Relaxed structures: YGaSc2Al2N6

In YGaSc2Al2N6 at 2 GPa, every Al atom was replaced by B or In. Each began in the structure of YGaSc2Al2N6, and the atoms and the lattice relaxed at 2 GPa within its symmetry.

YGaSc2B2N6 (C2), at 2 GPa, relaxed in PBE (VASP):
{"group": "C2", "cell": {"a": 5.559, "b": 10.516, "c": 5.484, "beta": 111.79}, "sites": [["B", "2a", 0, 0.8198, 0], ["B", "2b", 0, 0.0033, 0.5], ["Ga", "2b", 0, 0.7803, 0.5], ["N", "4c", 0.2076, 0.8528, 0.2175], ["N", "4c", 0.2234, 0.9835, 0.7087], ["N", "4c", 0.2408, 0.6646, 0.7457], ["Sc", "2a", 0, 0.0435, 0], ["Sc", "2b", 0, 0.5189, 0.5], ["Y", "2a", 0, 0.3327, 0]]}

YGaSc2In2N6 (C2), at 2 GPa, relaxed in PBE (VASP):
{"group": "C2", "cell": {"a": 5.591, "b": 9.916, "c": 5.579, "beta": 107.71}, "sites": [["Ga", "2b", 0, 0.8521, 0.5], ["In", "2a", 0, 0.6702, 0], ["In", "2b", 0, 0.1678, 0.5], ["N", "4c", 0.235, 0.8373, 0.2665], ["N", "4c", 0.2428, 0.9929, 0.7419], ["N", "4c", 0.2499, 0.1549, 0.2436], ["Sc", "2a", 0, 0.9996, 0], ["Sc", "2b", 0, 0.5093, 0.5], ["Y", "2a", 0, 0.3308, 0]]}
